Relaxed structures from a DFT study of Cu on Zr's site in Pb2ZrTiO6 (R3m)

They can include metastable forms and reference structures, such as a clean host or a free molecule. Learned potentials proposed many of the starting structures, and made any amorphous part.

A periodic cell (CuO36Pb12Ti6Zr5, charge -3), relaxed in r2SCAN:
60
Lattice="5.7339 -6.621 -4.7477 -2.867 8.2762 -4.7477 5.7339 6.621 4.7477" pbc="T T T"
O 3.902 2.656 -7.562
Ti 2.886 1.642 -6.214
O 5.688 -1.638 -5.363
O 4.28 0.886 -5.257
O 2.698 3.299 -5.259
O 4.308 5.71 -5.324
O 1.439 5.778 -5.332
O 7.141 5.78 -5.263
Pb 0.096 3.306 -4.819
Pb 5.834 3.3 -4.777
Zr 5.77 -0.039 -3.914
Zr 2.909 4.984 -3.897
Zr 8.641 5.032 -3.927
O 7.236 -0.977 -2.893
O 4.248 -0.866 -2.896
O 5.883 1.716 -2.881
O 4.394 4.077 -2.866
O 7.138 4.086 -2.885
O 1.289 4.189 -2.908
O 2.706 6.718 -2.876
O 7.126 8.909 -2.896
O 1.782 9.22 -2.889
Cu -0.028 9.454 -2.907
O 8.685 6.728 -2.846
O 4.325 8.948 -2.795
Pb 5.854 -3.344 -2.477
Pb 8.519 1.689 -2.478
Pb 0.16 6.585 -2.511
Pb 5.79 6.838 -2.5
Pb 2.834 1.58 -2.245
Ti -0.066 3.316 -1.562
Ti 2.854 -1.739 -1.539
Ti 8.597 -1.65 -1.519
Ti 5.768 3.384 -1.542
Ti 2.905 8.27 -1.505
O 2.939 -0.085 -0.614
O 8.55 0.009 -0.61
O 10.084 2.407 -0.556
O 4.413 2.485 -0.64
O 7.22 2.519 -0.59
O 1.384 2.558 -0.644
O 4.319 7.437 -0.562
O 7.133 7.407 -0.594
O 1.397 7.49 -0.601
O 5.775 4.935 -0.516
O 2.811 9.903 -0.529
O 4.364 12.366 -0.533
Pb 5.351 0.171 -0.152
Pb 0.184 0.222 -0.02
Pb 2.825 4.439 -0.037
Pb 8.569 4.996 -0.021
Zr 8.545 1.629 0.83
Zr 5.682 6.584 0.875
O 8.657 3.397 1.821
O 5.785 8.373 1.843
O 2.981 3.396 1.946
O 7.277 5.759 1.855
O 4.324 10.632 1.862
O 4.249 5.736 1.955
Pb 5.4 3.194 2.174

A periodic cell (CuO36Pb12Ti6Zr5, charge -1), relaxed in r2SCAN:
60
Lattice="5.7339 -6.621 -4.7477 -2.867 8.2762 -4.7477 5.7339 6.621 4.7477" pbc="T T T"
O 4.032 2.346 -7.548
Ti 2.892 1.668 -6.222
O 4.238 0.768 -5.26
O 2.734 3.309 -5.255
O 4.313 5.707 -5.345
O 7.093 5.714 -5.323
O 1.452 5.888 -5.264
O 5.742 -1.754 -5.222
Pb 2.909 -1.568 -4.777
Pb 0.211 3.176 -4.791
Pb 5.825 3.373 -4.832
Zr 8.689 4.99 -3.975
Zr 5.787 0.003 -3.897
Zr 2.883 5.017 -3.857
O 7.135 4.059 -2.951
O 1.244 9.126 -3.028
O 7.251 -1.02 -2.877
O 5.83 1.736 -2.884
O 4.412 4.131 -2.878
O 2.734 6.79 -2.864
O 4.076 9.126 -2.851
O 4.239 -0.783 -2.818
O 1.364 4.061 -2.833
O 8.416 6.628 -2.803
O 7.089 8.985 -2.817
Pb 0.071 6.982 -2.574
Pb 5.949 -3.358 -2.492
Pb 8.624 1.877 -2.475
Pb 5.99 6.625 -2.493
Pb 2.892 1.607 -2.403
Ti 5.792 3.362 -1.558
Ti 2.86 -1.738 -1.524
Ti -0.016 3.332 -1.508
Ti 2.973 8.204 -1.46
Ti 8.578 -1.548 -1.448
O 4.457 2.515 -0.634
O 7.278 2.558 -0.6
O 5.833 4.996 -0.579
O 1.378 7.479 -0.617
O 2.741 9.91 -0.593
O 8.594 -0.024 -0.497
O 2.905 0.102 -0.511
O 1.486 2.423 -0.512
O 10.109 2.375 -0.504
O 4.267 7.474 -0.463
O 7.083 7.475 -0.506
O 4.381 12.487 -0.437
Pb 5.439 0.091 -0.153
Pb 2.81 4.712 -0.073
Pb 0.004 0.169 -0.029
Cu 2.757 1.603 0.691
Zr 8.511 1.687 0.91
Zr 5.719 6.529 0.926
O 2.819 3.159 1.71
O 8.656 3.438 1.929
O 4.195 5.571 1.889
O 7.299 5.788 1.921
O 5.756 8.311 1.912
O 4.297 10.586 1.963
Pb 5.283 3.061 2.113

A periodic cell (CuO36Pb12Ti6Zr5, charge -1, atomic moments summing to 1.9 μB), relaxed in r2SCAN:
60
Lattice="5.7339 -6.621 -4.7477 -2.867 8.2762 -4.7477 5.7339 6.621 4.7477" pbc="T T T"
O 4.35 2.481 -7.669
Ti 2.784 1.606 -6.19
O 4.339 0.865 -5.303
O 2.948 3.299 -5.28
O 4.362 5.723 -5.275
O 7.159 5.755 -5.296
O 5.645 -1.707 -5.207
O 1.404 5.867 -5.219
Pb 2.941 -1.646 -4.752
Pb 5.645 3.343 -4.814
Zr 5.789 -0.015 -3.876
Zr 2.782 4.945 -3.915
Zr 8.561 5.054 -3.862
O 4.377 4.157 -2.855
O 3 6.714 -2.863
O 1.446 8.959 -2.918
O 4.197 9.123 -2.853
O 7.228 -0.96 -2.818
O 4.147 -0.759 -2.846
O 5.669 1.755 -2.833
O 1.314 4.065 -2.825
O 7.091 4.081 -2.822
O 8.698 6.754 -2.818
O 7.309 9.081 -2.789
Pb 6.13 -3.481 -2.57
Pb -0.06 7.006 -2.557
Pb 5.471 6.483 -2.5
Pb 2.953 1.578 -2.374
Pb 8.707 1.83 -2.442
Ti 2.908 -1.698 -1.5
Ti 5.764 3.282 -1.495
Ti 0.02 3.376 -1.492
Ti 2.86 8.285 -1.471
Ti 8.607 -1.58 -1.449
O 10.001 2.469 -0.551
O 5.633 4.965 -0.557
O 4.315 7.509 -0.551
O 2.779 0.009 -0.54
O 8.568 -0.023 -0.49
O 1.374 2.464 -0.509
O 4.285 2.455 -0.526
O 7.153 2.502 -0.521
O 7.213 7.431 -0.451
O 1.441 7.466 -0.534
O 2.882 9.927 -0.545
O 4.314 12.368 -0.536
Pb 0.257 0.17 -0.092
Pb 5.682 0.092 -0.015
Pb 2.929 4.733 -0.017
Pb 5.605 9.916 -0.016
Cu 2.94 1.643 0.8
Zr 8.671 1.646 0.928
Zr 5.714 6.587 0.898
O 2.819 3.287 1.818
O 8.606 3.433 1.899
O 4.193 5.661 1.9
O 7.175 5.697 1.925
O 5.636 8.334 1.911
O 4.292 10.617 1.886
Pb 5.704 3.327 2.32

A periodic cell (CuO36Pb12Ti6Zr5, charge +1), relaxed in r2SCAN:
60
Lattice="5.7339 -6.621 -4.7477 -2.867 8.2762 -4.7477 5.7339 6.621 4.7477" pbc="T T T"
O 3.402 0.144 -7.579
O 4.635 2.588 -7.544
Ti 2.712 1.665 -6.121
O 5.508 -1.437 -5.533
O 2.803 3.294 -5.259
O 4.378 5.657 -5.298
O 1.496 5.903 -5.273
O 4.33 1.029 -5.218
O 7.175 5.864 -5.246
Pb 5.644 3.376 -4.732
Zr 2.79 4.957 -3.892
Zr 8.579 5.027 -3.933
Zr 5.727 0.009 -3.807
O 1.332 8.481 -3.075
O 4.146 -0.892 -2.925
O 1.184 4.209 -2.921
O 4.111 9.162 -2.863
O 7.12 -1.02 -2.829
O 4.31 4.054 -2.794
O 7.057 4.191 -2.776
O 3.106 6.677 -2.84
O 7.369 8.963 -2.842
O 5.714 1.723 -2.721
Pb 6.116 -3.347 -2.56
Pb 8.707 1.783 -2.506
Pb 5.507 6.387 -2.483
Pb 2.915 1.691 -2.189
Pb -0.187 7.077 -2.229
Ti -0.058 3.404 -1.595
Ti 2.943 -1.707 -1.531
Ti 8.67 -1.591 -1.461
Ti 2.934 8.272 -1.489
Ti 5.772 3.262 -1.418
O 2.711 -0.085 -0.681
O 1.274 2.627 -0.6
O 1.367 7.429 -0.609
O 2.721 9.906 -0.585
O 4.38 12.222 -0.556
O 8.483 -0.02 -0.511
O 9.949 2.549 -0.546
O 7.164 2.563 -0.467
O 5.553 4.957 -0.529
O 7.184 7.36 -0.496
O 4.274 7.529 -0.495
O 4.324 2.384 -0.304
Pb 5.733 -0.053 -0.125
Pb 0.452 0.29 -0.104
Pb 2.904 4.782 -0.079
Pb 8.622 4.867 -0.069
Pb 5.631 10.003 -0.093
Zr 8.698 1.569 0.898
Zr 5.705 6.603 0.919
Cu 3.251 1.73 1.224
O 2.74 3.399 1.754
O 4.21 10.495 1.78
O 8.551 3.333 1.888
O 7.103 5.579 1.905
O 4.103 5.767 1.895
O 5.689 8.331 1.956
Pb 6.001 3.337 2.196

A periodic cell (CuO36Pb12Ti6Zr5, charge +1, atomic moments summing to 1.9 μB), relaxed in r2SCAN:
60
Lattice="5.7339 -6.621 -4.7477 -2.867 8.2762 -4.7477 5.7339 6.621 4.7477" pbc="T T T"
O 4.37 2.48 -7.654
O 3.373 0.06 -7.504
Ti 2.715 1.693 -6.166
O 5.527 -1.439 -5.541
O 2.764 3.331 -5.3
O 4.354 5.701 -5.299
O 4.342 1.065 -5.207
O 7.175 5.893 -5.187
O 1.415 5.98 -5.157
Pb 5.733 3.384 -4.776
Zr 2.816 4.97 -3.892
Zr 8.614 4.996 -3.9
Zr 5.762 -0.011 -3.809
O 1.261 8.638 -2.996
O 7.17 -1.054 -2.867
O 4.156 -0.816 -2.862
O 1.277 4.116 -2.882
O 5.823 1.74 -2.792
O 4.357 4.081 -2.847
O 7.079 4.203 -2.783
O 3.086 6.715 -2.84
O 7.281 8.913 -2.848
O 4.085 9.202 -2.847
Pb 6.211 -3.42 -2.599
Pb 8.698 1.755 -2.461
Pb 5.556 6.377 -2.495
Pb 2.877 1.65 -2.361
Pb -0.217 7.149 -2.223
Ti -0.007 3.381 -1.568
Ti 2.92 -1.681 -1.5
Ti 5.753 3.241 -1.451
Ti 2.939 8.262 -1.471
Ti 8.67 -1.598 -1.441
O 2.69 0.051 -0.61
O 1.38 7.433 -0.616
O 2.721 9.929 -0.579
O 4.348 12.295 -0.556
O 8.474 0.001 -0.518
O 4.289 2.409 -0.504
O 9.988 2.539 -0.52
O 1.337 2.604 -0.502
O 7.17 2.576 -0.467
O 5.578 4.961 -0.528
O 7.209 7.381 -0.488
O 4.292 7.566 -0.469
Pb 5.703 -0.051 -0.068
Pb 0.295 0.179 -0.141
Pb 5.677 9.978 -0.068
Pb 2.963 4.698 -0.027
Pb 8.63 4.884 -0.046
Cu 2.958 1.593 0.806
Zr 8.661 1.616 0.914
Zr 5.722 6.591 0.918
O 2.891 3.254 1.847
O 4.278 10.486 1.804
O 8.61 3.373 1.944
O 7.148 5.635 1.929
O 4.145 5.753 1.929
O 5.754 8.316 1.99
Pb 5.88 3.299 2.236

A periodic cell (CuO36Pb12Ti6Zr5, charge +3, atomic moments summing to 1.9 μB), relaxed in r2SCAN:
60
Lattice="5.7339 -6.621 -4.7477 -2.867 8.2762 -4.7477 5.7339 6.621 4.7477" pbc="T T T"
O 4.238 2.322 -7.647
Ti 2.978 1.673 -6.272
O 1.335 5.564 -5.369
O 5.748 -1.657 -5.34
O 4.222 0.723 -5.251
O 7.063 5.636 -5.258
O 4.266 5.795 -5.336
O 2.872 3.264 -5.248
Pb 3.082 -1.605 -4.894
Pb 0.227 3.306 -4.935
Pb 5.802 3.283 -4.893
Zr 5.901 -0.073 -3.898
Zr 8.616 4.974 -3.867
Zr 2.881 5.061 -3.891
O 7.477 -0.986 -2.932
O 1.337 3.996 -2.888
O 7.06 3.993 -2.867
O 2.601 6.816 -2.862
O 3.871 9.183 -2.929
O 4.378 -1.118 -2.84
O 1.698 -0.674 -2.759
O 5.606 1.626 -2.827
O 4.278 4.094 -2.79
O 8.394 6.676 -2.788
O 7.125 9.156 -2.778
Pb 3.058 1.846 -2.632
O 1.05 10.421 -2.604
Pb 5.737 -3.37 -2.481
Pb 8.791 1.853 -2.528
Pb 5.986 6.622 -2.46
Pb 0.029 6.658 -2.517
Pb 3.038 11.597 -2.275
Ti 5.795 3.317 -1.563
Ti 2.919 -1.559 -1.507
Ti 0.057 3.31 -1.532
Ti 2.985 8.152 -1.453
Ti 8.595 -1.624 -1.418
O 4.221 2.415 -0.551
O 7.064 2.352 -0.604
O 5.785 4.93 -0.576
O 1.32 7.63 -0.629
O 2.872 9.962 -0.619
O 4.17 12.538 -0.556
O 8.67 -0.054 -0.51
O 1.322 2.356 -0.547
O 9.917 2.577 -0.46
O 4.202 7.309 -0.451
O 7.102 7.502 -0.524
O 3.085 -0.126 -0.336
Pb 5.634 0.264 -0.31
Pb 0.034 0.128 -0.075
Pb 3.213 4.741 -0.14
Cu 2.707 1.573 0.563
Zr 8.522 1.648 0.838
Zr 5.894 6.59 0.913
O 2.868 3.052 1.867
O 8.085 3.385 1.931
O 4.577 5.16 1.899
O 5.512 8.252 1.992
O 4.302 10.677 1.955

A periodic cell (CuO36Pb12Ti6Zr5, charge -2, atomic moments summing to 1 μB), relaxed in r2SCAN:
60
Lattice="5.7339 -6.621 -4.7477 -2.867 8.2762 -4.7477 5.7339 6.621 4.7477" pbc="T T T"
O 4.413 2.522 -7.68
O 3.004 0.134 -7.563
O 1.613 2.473 -7.548
Ti 2.8 1.603 -6.208
O 4.382 0.919 -5.331
O 2.987 3.307 -5.302
O 1.423 5.848 -5.263
O 4.351 5.752 -5.265
O 7.167 5.772 -5.312
O 5.635 -1.687 -5.237
Pb 5.624 3.312 -4.797
Zr 5.727 -0.018 -3.888
Zr 2.766 4.925 -3.932
Zr 8.544 5.056 -3.872
O 4.104 -0.809 -2.891
O 1.305 4.069 -2.852
O 4.37 4.125 -2.864
O 3.043 6.661 -2.874
O 4.253 9.085 -2.86
O 7.179 -0.884 -2.822
O 5.651 1.753 -2.837
O 7.1 4.071 -2.832
O 1.573 8.874 -2.837
Pb 6.14 -3.499 -2.584
Pb -0.061 7.045 -2.588
Pb 8.638 1.752 -2.454
Pb 5.449 6.472 -2.507
Pb 2.881 1.645 -2.296
Ti 2.928 -1.693 -1.527
Ti 8.622 -1.654 -1.494
Ti 5.718 3.263 -1.48
Ti -0.038 3.405 -1.542
Ti 2.815 8.299 -1.495
O 2.758 -0.052 -0.591
O 1.283 2.458 -0.61
O 9.948 2.503 -0.587
O 5.671 4.951 -0.572
O 4.359 7.468 -0.596
O 4.321 12.33 -0.562
O 8.537 -0.015 -0.532
O 4.269 2.474 -0.495
O 7.115 2.476 -0.518
O 1.477 7.425 -0.496
O 2.934 9.91 -0.529
O 7.261 7.424 -0.447
Pb 0.35 0.226 -0.113
Pb 5.536 9.9 -0.075
Pb 5.766 0.038 -0.007
Pb 2.848 4.836 0.016
Pb 8.591 4.913 -0.036
Zr 8.704 1.593 0.882
Cu 3.042 1.722 0.894
Zr 5.691 6.606 0.86
O 4.297 10.634 1.843
O 2.752 3.441 1.87
O 8.533 3.392 1.855
O 7.125 5.639 1.901
O 4.158 5.735 1.863
O 5.62 8.341 1.865
Pb 5.866 3.356 2.286

A periodic cell (CuO36Pb12Ti6Zr5, atomic moments summing to 1 μB), relaxed in r2SCAN:
60
Lattice="5.7339 -6.621 -4.7477 -2.867 8.2762 -4.7477 5.7339 6.621 4.7477" pbc="T T T"
O 4.158 2.358 -7.687
Ti 2.89 1.662 -6.237
O 4.267 0.805 -5.299
O 2.789 3.317 -5.302
O 4.303 5.721 -5.334
O 7.082 5.704 -5.306
O 1.445 5.868 -5.268
O 5.76 -1.736 -5.242
Pb 2.878 -1.58 -4.785
Pb 0.209 3.172 -4.802
Pb 5.832 3.378 -4.843
Zr 8.67 5.002 -3.979
Zr 5.771 0.011 -3.891
Zr 2.896 5.009 -3.855
O 1.24 9.113 -3.003
O 7.243 -1.007 -2.865
O 7.127 4.058 -2.909
O 2.742 6.778 -2.852
O 4.238 -0.809 -2.825
O 5.805 1.729 -2.833
O 1.366 4.055 -2.841
O 4.407 4.129 -2.841
O 8.449 6.659 -2.812
O 7.162 9.021 -2.843
O 4.092 9.117 -2.838
Pb 0.097 6.916 -2.564
Pb 5.882 -3.309 -2.497
Pb 8.574 1.877 -2.473
Pb 5.997 6.611 -2.488
Pb 2.825 1.586 -2.413
Ti 2.854 -1.754 -1.536
Ti 5.748 3.34 -1.543
Ti -0.061 3.36 -1.541
Ti 8.569 -1.551 -1.443
Ti 2.982 8.204 -1.449
O 7.249 2.54 -0.576
O 5.855 5.002 -0.572
O 1.395 7.475 -0.594
O 2.756 9.909 -0.578
O 8.588 -0.027 -0.496
O 2.926 0.117 -0.517
O 1.497 2.405 -0.506
O 10.092 2.394 -0.52
O 4.409 2.529 -0.525
O 4.297 7.471 -0.474
O 7.149 7.497 -0.516
O 4.369 12.492 -0.44
Pb 5.436 0.081 -0.151
Pb 0.004 0.198 -0.098
Pb 2.772 4.687 -0.078
Cu 2.748 1.59 0.725
Zr 8.522 1.665 0.909
Zr 5.693 6.527 0.928
O 2.803 3.152 1.735
O 8.624 3.43 1.934
O 4.202 5.571 1.903
O 7.294 5.801 1.924
O 5.781 8.312 1.91
O 4.309 10.604 1.955
Pb 5.305 3.063 2.11

A periodic cell (CuO36Pb12Ti6Zr5, charge +2, atomic moments summing to 1 μB), relaxed in r2SCAN:
60
Lattice="5.7339 -6.621 -4.7477 -2.867 8.2762 -4.7477 5.7339 6.621 4.7477" pbc="T T T"
O 4.241 2.305 -7.658
Ti 2.962 1.664 -6.264
O 5.697 -1.663 -5.347
O 2.852 3.265 -5.263
O 1.375 5.613 -5.323
O 4.256 5.779 -5.331
O 4.221 0.73 -5.237
O 7.041 5.682 -5.239
Pb 3.087 -1.607 -4.888
Pb 0.228 3.319 -4.903
Pb 5.811 3.305 -4.861
Zr 5.876 -0.051 -3.911
Zr 8.634 4.946 -3.944
Zr 2.899 5.08 -3.88
O 7.324 -1.074 -2.924
O 1.342 4.028 -2.883
O 2.569 6.847 -2.895
O 3.993 9.114 -2.899
O 4.329 -1.03 -2.838
O 5.619 1.645 -2.797
O 7.061 4.016 -2.825
O 4.285 4.078 -2.787
O 8.447 6.636 -2.799
O 7.169 9.026 -2.809
Pb 3.077 1.836 -2.584
O 0.936 10.379 -2.604
Pb 5.744 -3.275 -2.461
Pb 8.818 1.844 -2.526
Pb 0.023 6.646 -2.526
Pb 6.042 6.633 -2.492
Ti 2.948 -1.592 -1.498
Ti 8.628 -1.587 -1.451
Ti 0.045 3.309 -1.544
Ti 5.801 3.321 -1.544
Ti 3.001 8.185 -1.444
O 1.317 2.35 -0.568
O 1.315 7.595 -0.631
O 2.822 9.881 -0.567
O 8.584 -0.03 -0.534
O 4.18 2.443 -0.549
O 7.048 2.382 -0.519
O 9.943 2.531 -0.516
O 5.715 4.905 -0.514
O 4.216 7.305 -0.481
O 7.122 7.46 -0.526
O 4.268 12.467 -0.513
O 3.051 -0.094 -0.39
Pb 5.711 0.227 -0.278
Pb 0.092 0.085 -0.053
Pb 3.147 4.801 -0.146
Cu 2.695 1.585 0.557
Zr 8.593 1.648 0.871
Zr 5.833 6.592 0.904
O 2.843 3.083 1.886
O 4.309 5.453 1.897
O 5.551 8.293 1.941
O 4.3 10.64 1.923
O 8.443 3.353 1.956
O 7.306 5.767 1.982
Pb 5.993 3.386 2.29

A periodic cell (CuO36Pb12Ti6Zr5, charge +2, atomic moments summing to 2.8 μB), relaxed in r2SCAN:
60
Lattice="5.7339 -6.621 -4.7477 -2.867 8.2762 -4.7477 5.7339 6.621 4.7477" pbc="T T T"
O 4.24 2.301 -7.675
Ti 2.97 1.672 -6.273
O 5.699 -1.673 -5.332
O 4.225 0.74 -5.251
O 2.853 3.257 -5.264
O 1.395 5.622 -5.325
O 7.065 5.692 -5.263
O 4.271 5.768 -5.335
Pb 3.083 -1.631 -4.873
Pb 0.23 3.321 -4.9
Pb 5.848 3.279 -4.839
Zr 5.866 -0.046 -3.915
Zr 8.639 4.944 -3.948
Zr 2.913 5.075 -3.888
O 7.321 -1.05 -2.911
O 1.336 4.02 -2.899
O 2.597 6.829 -2.877
O 4 9.112 -2.882
O 4.345 -1.026 -2.83
O 5.631 1.646 -2.792
O 7.044 4.033 -2.831
O 4.262 4.063 -2.757
O 8.443 6.633 -2.809
O 7.172 9.025 -2.834
O 1.593 -0.825 -2.746
Pb 3.05 1.852 -2.575
O 0.88 10.368 -2.551
Pb 5.715 -3.255 -2.472
Pb 8.824 1.818 -2.531
Pb 6.049 6.637 -2.506
Pb 0.012 6.658 -2.542
Ti 2.923 -1.605 -1.49
Ti 8.626 -1.581 -1.453
Ti 0.045 3.309 -1.541
Ti 5.797 3.321 -1.53
Ti 3.005 8.178 -1.448
O 1.334 2.358 -0.582
O 1.307 7.593 -0.644
O 2.791 9.882 -0.56
O 8.623 -0.031 -0.531
O 4.21 2.411 -0.513
O 7.069 2.405 -0.523
O 9.954 2.514 -0.526
O 5.715 4.907 -0.51
O 4.209 7.306 -0.468
O 7.117 7.459 -0.538
O 4.289 12.445 -0.522
O 3.09 -0.114 -0.35
Pb 5.651 0.241 -0.301
Pb 3.164 4.839 -0.16
Pb 0.037 0.104 -0.054
Cu 2.688 1.568 0.558
Zr 8.567 1.654 0.872
Zr 5.849 6.588 0.906
O 2.826 3.08 1.878
O 8.474 3.365 1.939
O 4.301 5.468 1.875
O 5.558 8.293 1.931
O 4.296 10.65 1.931
Pb 5.963 3.372 2.272

A periodic cell (CuO36Pb12Ti6Zr5, charge +3), relaxed in r2SCAN:
60
Lattice="5.7339 -6.621 -4.7477 -2.867 8.2762 -4.7477 5.7339 6.621 4.7477" pbc="T T T"
O 3.417 0.098 -7.661
O 4.205 2.818 -7.679
Ti 2.811 1.699 -6.231
Pb 5.719 3.362 -5.573
O 5.462 -1.516 -5.47
O 4.524 1.037 -5.418
O 4.408 5.483 -5.381
O 1.733 6.41 -5.268
O 2.672 3.275 -5.225
O -1.177 5.687 -5.185
O 7.123 5.983 -5.202
Pb 2.706 8.205 -4.541
Zr 2.988 4.924 -3.895
Zr 5.742 0.079 -3.823
O 1.067 4.717 -3.029
O 3.898 9.266 -2.979
O 7.139 -1.204 -2.908
O 4.115 -0.687 -2.921
O 0.214 1.826 -2.914
O 3.314 6.721 -2.919
O 7.064 4.328 -2.762
O 7.151 8.849 -2.834
Pb 5.888 -3.282 -2.658
O 3.041 -3.241 -2.705
O 5.934 1.719 -2.682
O 1.185 8.221 -2.718
O 4.199 3.949 -2.608
Pb 5.775 6.685 -2.553
Pb 8.546 1.767 -2.539
Pb 2.831 1.594 -2.356
Pb -0.158 6.532 -2.436
Ti 5.889 3.43 -1.692
Ti 2.848 -1.624 -1.563
Ti -0.111 3.296 -1.582
Ti 8.536 -1.537 -1.444
Ti 2.879 8.148 -1.389
O 1.432 2.86 -0.723
O 7.368 7.259 -0.552
O 4.475 7.595 -0.561
O 2.666 9.873 -0.608
O 2.555 0.106 -0.472
O 10.086 2.37 -0.516
O 7.28 2.692 -0.495
O 8.022 -0.077 -0.439
O 5.59 4.846 -0.361
O 1.706 7.196 -0.34
O 4.519 1.818 -0.159
Pb 8.602 5.052 -0.154
Pb 0.198 0.119 -0.074
Pb 2.801 4.812 -0.109
Pb 5.688 9.968 -0.133
Zr 2.875 11.588 0.645
Cu 2.905 1.495 0.794
Zr 8.569 1.738 0.87
Zr 5.681 6.592 0.916
O 3.219 3.017 1.833
Pb 5.598 3.275 1.816
O 4.174 10.483 1.798
O 7.197 5.713 2
O 4.108 5.894 2.012

A periodic cell (CuO36Pb12Ti6Zr5, charge -2, atomic moments summing to 1 μB), relaxed in r2SCAN:
60
Lattice="5.7339 -6.621 -4.7477 -2.867 8.2762 -4.7477 5.7339 6.621 4.7477" pbc="T T T"
O 4.078 2.488 -7.562
Ti 2.892 1.651 -6.231
O 5.677 -1.63 -5.337
O 4.292 0.831 -5.282
O 2.785 3.308 -5.279
O 4.334 5.699 -5.327
O 7.129 5.735 -5.328
O 1.436 5.873 -5.249
Pb 5.764 3.324 -4.785
Pb 2.859 -1.577 -4.736
Zr 5.776 -0.026 -3.851
Zr 2.878 4.967 -3.885
Zr 8.62 5.012 -3.934
O 7.237 -1.016 -2.874
O 5.813 1.731 -2.874
O 4.396 4.08 -2.874
O 7.119 4.058 -2.906
O 1.294 4.159 -2.872
O 2.834 6.715 -2.861
O 4.242 9.04 -2.858
O 1.581 9.085 -2.854
O 4.192 -0.773 -2.834
O 8.591 6.707 -2.841
O 7.149 8.99 -2.836
Pb 6.057 -3.485 -2.527
Pb 8.578 1.849 -2.458
Pb 0.064 6.672 -2.45
Pb 5.78 6.787 -2.446
Pb 2.889 1.557 -2.303
Ti 2.88 -1.728 -1.482
Ti 8.597 -1.584 -1.473
Ti -0.017 3.321 -1.514
Ti 5.748 3.36 -1.521
Ti 2.864 8.25 -1.506
O 1.384 2.53 -0.567
O 4.385 2.507 -0.584
O 7.219 2.535 -0.579
O 10.038 2.466 -0.553
O 5.755 4.977 -0.554
O 1.422 7.441 -0.571
O 4.331 7.488 -0.566
O 2.841 9.916 -0.56
O 2.859 0.047 -0.48
O 8.576 -0.019 -0.548
O 7.15 7.425 -0.549
O 4.358 12.46 -0.468
Pb 0.174 0.098 -0.003
Pb 5.523 0.067 -0.03
Pb 2.865 4.656 -0.032
Pb 5.759 9.873 -0.036
Cu 2.846 1.54 0.863
Zr 8.585 1.687 0.887
Zr 5.698 6.579 0.904
O 2.878 3.232 1.822
O 8.621 3.446 1.914
O 4.194 5.646 1.88
O 7.257 5.813 1.916
O 5.726 8.37 1.867
O 4.305 10.634 1.873
Pb 5.353 3.069 2.17

A periodic cell (CuO36Pb12Ti6Zr5, charge +3, net moment 2 μB), relaxed in HSE06:
60
Lattice="5.7339 -6.621 -4.7477 -2.867 8.2762 -4.7477 5.7339 6.621 4.7477" pbc="T T T"
O 4.173 2.421 -7.664
Pb 2.963 4.615 -7.308
Ti 2.965 1.604 -6.226
O 1.374 5.549 -5.427
O 7.205 5.783 -5.362
O 5.622 -1.616 -5.342
O 4.204 0.771 -5.261
O 2.879 3.247 -5.264
O 4.373 5.76 -5.298
Pb 3.128 -1.713 -4.955
Pb 0.112 3.468 -4.903
Pb 5.818 3.158 -4.813
Pb 5.666 -6.529 -4.687
Zr 5.912 -0.122 -3.903
Zr 8.558 4.922 -3.889
Zr 2.892 5.034 -3.931
O 4.261 -1.005 -2.882
O 7.419 -1.016 -2.9
O 5.584 1.664 -2.938
O 1.252 4.124 -2.904
O 2.562 6.796 -2.937
O 4.207 4.058 -2.778
O 6.966 4.085 -2.847
O 8.367 6.71 -2.843
O 4.027 8.988 -2.838
O 7.166 9.253 -2.834
O 1.683 10.609 -2.776
Pb 3.151 1.819 -2.656
Pb 8.791 1.884 -2.498
Pb 5.957 6.501 -2.467
Pb 0.099 6.555 -2.54
Ti 3.057 -1.577 -1.533
Ti 0.053 3.317 -1.527
Ti 5.729 3.262 -1.472
Ti 8.57 -1.556 -1.411
Ti 2.998 8.197 -1.393
O 1.308 7.514 -0.657
O 7.009 2.323 -0.587
O 4.188 2.373 -0.64
O 8.605 -0.039 -0.482
O 1.251 2.556 -0.48
O 9.851 2.627 -0.461
O 5.694 4.87 -0.514
O 7.1 7.466 -0.549
O 4.279 12.386 -0.469
O 3.127 -0.218 -0.377
O 4.172 7.24 -0.446
O 2.811 9.766 -0.422
Pb 5.699 0.121 -0.16
Pb 3.184 4.815 -0.197
Cu 2.65 1.448 0.459
Zr 8.444 1.661 0.901
Zr 5.835 6.739 0.857
O 4.407 5.377 1.849
O 3.351 2.806 1.914
O 8.051 3.403 1.892
O 5.522 8.355 1.96
O 4.215 10.695 1.973
O 7.164 5.823 2.097
Pb 5.987 3.989 2.493
